Relaxed structures: Nb3CrC4

Biaxial strain was applied to Nb3CrC4 in the (001) plane. Positive strain is tensile. The atoms and the rest of the lattice relaxed, so that the only stress is the imposed one.

Nb3CrC4 (Pm-3m), spin-polarized, relaxed in AM05 (VASP):
{"group": "Pm-3m", "cell": {"a": 4.399}, "sites": [["C", "1b", 0.5, 0.5, 0.5], ["C", "3d", 0, 0, 0.5], ["Cr", "1a", 0, 0, 0], ["Nb", "3c", 0, 0.5, 0.5]]}

Nb3CrC4 (Pm-3m), spin-polarized, relaxed in MS1 (VASP):
{"group": "Pm-3m", "cell": {"a": 4.422}, "sites": [["C", "1b", 0.5, 0.5, 0.5], ["C", "3d", 0, 0, 0.5], ["Cr", "1a", 0, 0, 0], ["Nb", "3c", 0, 0.5, 0.5]]}

Nb3CrC4 (Pm-3m), -2% biaxial strain in the (001) plane, spin-polarized, relaxed in r2SCAN (our DFT code):
{"group": "P4/mmm", "cell": {"a": 4.341, "c": 4.46}, "sites": [["C", "1b", 0, 0, 0.5], ["C", "1d", 0.5, 0.5, 0.5], ["C", "2f", 0, 0.5, 0], ["Cr", "1a", 0, 0, 0], ["Nb", "1c", 0.5, 0.5, 0], ["Nb", "2e", 0, 0.5, 0.5]]}

Nb3CrC4 (Pm-3m), -2% biaxial strain in the (001) plane, spin-polarized, relaxed in PBEsol (our DFT code):
{"group": "P4/mmm", "cell": {"a": 4.299, "c": 4.418}, "sites": [["C", "1b", 0, 0, 0.5], ["C", "1d", 0.5, 0.5, 0.5], ["C", "2f", 0, 0.5, 0], ["Cr", "1a", 0, 0, 0], ["Nb", "1c", 0.5, 0.5, 0], ["Nb", "2e", 0, 0.5, 0.5]]}

Nb3CrC4 (Pm-3m), -2% biaxial strain in the (001) plane, spin-polarized, relaxed in AM05 (VASP):
{"group": "P4/mmm", "cell": {"a": 4.311, "c": 4.43}, "sites": [["C", "1b", 0, 0, 0.5], ["C", "1d", 0.5, 0.5, 0.5], ["C", "2f", 0, 0.5, 0], ["Cr", "1a", 0, 0, 0], ["Nb", "1c", 0.5, 0.5, 0], ["Nb", "2e", 0, 0.5, 0.5]]}

Nb3CrC4 (Pm-3m), -2% biaxial strain in the (001) plane, spin-polarized, relaxed in MS1 (VASP):
{"group": "P4/mmm", "cell": {"a": 4.333, "c": 4.449}, "sites": [["C", "1b", 0, 0, 0.5], ["C", "1d", 0.5, 0.5, 0.5], ["C", "2f", 0, 0.5, 0], ["Cr", "1a", 0, 0, 0], ["Nb", "1c", 0.5, 0.5, 0], ["Nb", "2e", 0, 0.5, 0.5]]}

Nb3CrC4 (Pm-3m), -2% biaxial strain in the (001) plane, spin-polarized, relaxed in HSE06 (our DFT code):
{"group": "P4/mmm", "cell": {"a": 4.321, "c": 4.447}, "sites": [["C", "1b", 0, 0, 0.5], ["C", "1d", 0.5, 0.5, 0.5], ["C", "2f", 0, 0.5, 0], ["Cr", "1a", 0, 0, 0], ["Nb", "1c", 0.5, 0.5, 0], ["Nb", "2e", 0, 0.5, 0.5]]}

Nb3CrC4 (Pm-3m), -1% biaxial strain in the (001) plane, spin-polarized, relaxed in r2SCAN (our DFT code):
{"group": "P4/mmm", "cell": {"a": 4.385, "c": 4.444}, "sites": [["C", "1b", 0, 0, 0.5], ["C", "1d", 0.5, 0.5, 0.5], ["C", "2f", 0, 0.5, 0], ["Cr", "1a", 0, 0, 0], ["Nb", "1c", 0.5, 0.5, 0], ["Nb", "2e", 0, 0.5, 0.5]]}

Nb3CrC4 (Pm-3m), -1% biaxial strain in the (001) plane, spin-polarized, relaxed in PBEsol (our DFT code):
{"group": "P4/mmm", "cell": {"a": 4.343, "c": 4.402}, "sites": [["C", "1b", 0, 0, 0.5], ["C", "1d", 0.5, 0.5, 0.5], ["C", "2f", 0, 0.5, 0], ["Cr", "1a", 0, 0, 0], ["Nb", "1c", 0.5, 0.5, 0], ["Nb", "2e", 0, 0.5, 0.5]]}

Nb3CrC4 (Pm-3m), -1% biaxial strain in the (001) plane, spin-polarized, relaxed in AM05 (VASP):
{"group": "P4/mmm", "cell": {"a": 4.355, "c": 4.414}, "sites": [["C", "1b", 0, 0, 0.5], ["C", "1d", 0.5, 0.5, 0.5], ["C", "2f", 0, 0.5, 0], ["Cr", "1a", 0, 0, 0], ["Nb", "1c", 0.5, 0.5, 0], ["Nb", "2e", 0, 0.5, 0.5]]}

Nb3CrC4 (Pm-3m), -1% biaxial strain in the (001) plane, spin-polarized, relaxed in MS1 (VASP):
{"group": "P4/mmm", "cell": {"a": 4.377, "c": 4.435}, "sites": [["C", "1b", 0, 0, 0.5], ["C", "1d", 0.5, 0.5, 0.5], ["C", "2f", 0, 0.5, 0], ["Cr", "1a", 0, 0, 0], ["Nb", "1c", 0.5, 0.5, 0], ["Nb", "2e", 0, 0.5, 0.5]]}

Nb3CrC4 (Pm-3m), -1% biaxial strain in the (001) plane, spin-polarized, relaxed in HSE06 (our DFT code):
{"group": "P4/mmm", "cell": {"a": 4.365, "c": 4.429}, "sites": [["C", "1b", 0, 0, 0.5], ["C", "1d", 0.5, 0.5, 0.5], ["C", "2f", 0, 0.5, 0], ["Cr", "1a", 0, 0, 0], ["Nb", "1c", 0.5, 0.5, 0], ["Nb", "2e", 0, 0.5, 0.5]]}

Nb3CrC4 (Pm-3m), +1% biaxial strain in the (001) plane, spin-polarized, relaxed in r2SCAN (our DFT code):
{"group": "P4/mmm", "cell": {"a": 4.474, "c": 4.415}, "sites": [["C", "1b", 0, 0, 0.5], ["C", "1d", 0.5, 0.5, 0.5], ["C", "2f", 0, 0.5, 0], ["Cr", "1a", 0, 0, 0], ["Nb", "1c", 0.5, 0.5, 0], ["Nb", "2e", 0, 0.5, 0.5]]}

Nb3CrC4 (Pm-3m), +1% biaxial strain in the (001) plane, spin-polarized, relaxed in PBEsol (our DFT code):
{"group": "P4/mmm", "cell": {"a": 4.431, "c": 4.373}, "sites": [["C", "1b", 0, 0, 0.5], ["C", "1d", 0.5, 0.5, 0.5], ["C", "2f", 0, 0.5, 0], ["Cr", "1a", 0, 0, 0], ["Nb", "1c", 0.5, 0.5, 0], ["Nb", "2e", 0, 0.5, 0.5]]}

Nb3CrC4 (Pm-3m), +1% biaxial strain in the (001) plane, spin-polarized, relaxed in AM05 (VASP):
{"group": "P4/mmm", "cell": {"a": 4.443, "c": 4.384}, "sites": [["C", "1b", 0, 0, 0.5], ["C", "1d", 0.5, 0.5, 0.5], ["C", "2f", 0, 0.5, 0], ["Cr", "1a", 0, 0, 0], ["Nb", "1c", 0.5, 0.5, 0], ["Nb", "2e", 0, 0.5, 0.5]]}

Nb3CrC4 (Pm-3m), +1% biaxial strain in the (001) plane, spin-polarized, relaxed in MS1 (VASP):
{"group": "P4/mmm", "cell": {"a": 4.466, "c": 4.409}, "sites": [["C", "1b", 0, 0, 0.5], ["C", "1d", 0.5, 0.5, 0.5], ["C", "2f", 0, 0.5, 0], ["Cr", "1a", 0, 0, 0], ["Nb", "1c", 0.5, 0.5, 0], ["Nb", "2e", 0, 0.5, 0.5]]}

Nb3CrC4 (Pm-3m), +1% biaxial strain in the (001) plane, spin-polarized, relaxed in HSE06 (our DFT code):
{"group": "P4/mmm", "cell": {"a": 4.453, "c": 4.389}, "sites": [["C", "1b", 0, 0, 0.5], ["C", "1d", 0.5, 0.5, 0.5], ["C", "2f", 0, 0.5, 0], ["Cr", "1a", 0, 0, 0], ["Nb", "1c", 0.5, 0.5, 0], ["Nb", "2e", 0, 0.5, 0.5]]}

Nb3CrC4 (Pm-3m), +2% biaxial strain in the (001) plane, spin-polarized, relaxed in r2SCAN (our DFT code):
{"group": "P4/mmm", "cell": {"a": 4.518, "c": 4.401}, "sites": [["C", "1b", 0, 0, 0.5], ["C", "1d", 0.5, 0.5, 0.5], ["C", "2f", 0, 0.5, 0], ["Cr", "1a", 0, 0, 0], ["Nb", "1c", 0.5, 0.5, 0], ["Nb", "2e", 0, 0.5, 0.5]]}

Nb3CrC4 (Pm-3m), +2% biaxial strain in the (001) plane, spin-polarized, relaxed in PBEsol (our DFT code):
{"group": "P4/mmm", "cell": {"a": 4.475, "c": 4.36}, "sites": [["C", "1b", 0, 0, 0.5], ["C", "1d", 0.5, 0.5, 0.5], ["C", "2f", 0, 0.5, 0], ["Cr", "1a", 0, 0, 0], ["Nb", "1c", 0.5, 0.5, 0], ["Nb", "2e", 0, 0.5, 0.5]]}

Nb3CrC4 (Pm-3m), +2% biaxial strain in the (001) plane, spin-polarized, relaxed in AM05 (VASP):
{"group": "P4/mmm", "cell": {"a": 4.487, "c": 4.37}, "sites": [["C", "1b", 0, 0, 0.5], ["C", "1d", 0.5, 0.5, 0.5], ["C", "2f", 0, 0.5, 0], ["Cr", "1a", 0, 0, 0], ["Nb", "1c", 0.5, 0.5, 0], ["Nb", "2e", 0, 0.5, 0.5]]}

Nb3CrC4 (Pm-3m), +2% biaxial strain in the (001) plane, spin-polarized, relaxed in MS1 (VASP):
{"group": "P4/mmm", "cell": {"a": 4.51, "c": 4.396}, "sites": [["C", "1b", 0, 0, 0.5], ["C", "1d", 0.5, 0.5, 0.5], ["C", "2f", 0, 0.5, 0], ["Cr", "1a", 0, 0, 0], ["Nb", "1c", 0.5, 0.5, 0], ["Nb", "2e", 0, 0.5, 0.5]]}

Nb3CrC4 (Pm-3m), +2% biaxial strain in the (001) plane, spin-polarized, relaxed in HSE06 (our DFT code):
{"group": "P4/mmm", "cell": {"a": 4.497, "c": 4.372}, "sites": [["C", "1b", 0, 0, 0.5], ["C", "1d", 0.5, 0.5, 0.5], ["C", "2f", 0, 0.5, 0], ["Cr", "1a", 0, 0, 0], ["Nb", "1c", 0.5, 0.5, 0], ["Nb", "2e", 0, 0.5, 0.5]]}

Nb3CrC4 (Pm-3m), +2% biaxial strain in the (001) plane, spin-polarized, relaxed in HISS (our DFT code):
{"group": "P4/mmm", "cell": {"a": 4.488, "c": 4.362}, "sites": [["C", "1b", 0, 0, 0.5], ["C", "1d", 0.5, 0.5, 0.5], ["C", "2f", 0, 0.5, 0], ["Cr", "1a", 0, 0, 0], ["Nb", "1c", 0.5, 0.5, 0], ["Nb", "2e", 0, 0.5, 0.5]]}

Nb3CrC4 (Pm-3m), +2% biaxial strain in the (001) plane, other dimensions held, spin-polarized, relaxed in r2SCAN (our DFT code):
{"group": "P4/mmm", "cell": {"a": 4.518, "c": 4.43}, "sites": [["C", "1b", 0, 0, 0.5], ["C", "1d", 0.5, 0.5, 0.5], ["C", "2f", 0, 0.5, 0], ["Cr", "1a", 0, 0, 0], ["Nb", "1c", 0.5, 0.5, 0], ["Nb", "2e", 0, 0.5, 0.5]]}

Nb3CrC4 (Pm-3m), +2% biaxial strain in the (001) plane, other dimensions held, spin-polarized, relaxed in PBEsol (our DFT code):
{"group": "P4/mmm", "cell": {"a": 4.475, "c": 4.387}, "sites": [["C", "1b", 0, 0, 0.5], ["C", "1d", 0.5, 0.5, 0.5], ["C", "2f", 0, 0.5, 0], ["Cr", "1a", 0, 0, 0], ["Nb", "1c", 0.5, 0.5, 0], ["Nb", "2e", 0, 0.5, 0.5]]}

Nb3CrC4 (Pm-3m), +2% biaxial strain in the (001) plane, other dimensions held, spin-polarized, relaxed in AM05 (VASP):
{"group": "P4/mmm", "cell": {"a": 4.487, "c": 4.399}, "sites": [["C", "1b", 0, 0, 0.5], ["C", "1d", 0.5, 0.5, 0.5], ["C", "2f", 0, 0.5, 0], ["Cr", "1a", 0, 0, 0], ["Nb", "1c", 0.5, 0.5, 0], ["Nb", "2e", 0, 0.5, 0.5]]}

Nb3CrC4 (Pm-3m), +2% biaxial strain in the (001) plane, other dimensions held, spin-polarized, relaxed in MS1 (VASP):
{"group": "P4/mmm", "cell": {"a": 4.51, "c": 4.422}, "sites": [["C", "1b", 0, 0, 0.5], ["C", "1d", 0.5, 0.5, 0.5], ["C", "2f", 0, 0.5, 0], ["Cr", "1a", 0, 0, 0], ["Nb", "1c", 0.5, 0.5, 0], ["Nb", "2e", 0, 0.5, 0.5]]}

Nb3CrC4 (Pm-3m), +2% biaxial strain in the (001) plane, other dimensions held, spin-polarized, relaxed in HSE06 (our DFT code):
{"group": "P4/mmm", "cell": {"a": 4.497, "c": 4.409}, "sites": [["C", "1b", 0, 0, 0.5], ["C", "1d", 0.5, 0.5, 0.5], ["C", "2f", 0, 0.5, 0], ["Cr", "1a", 0, 0, 0], ["Nb", "1c", 0.5, 0.5, 0], ["Nb", "2e", 0, 0.5, 0.5]]}
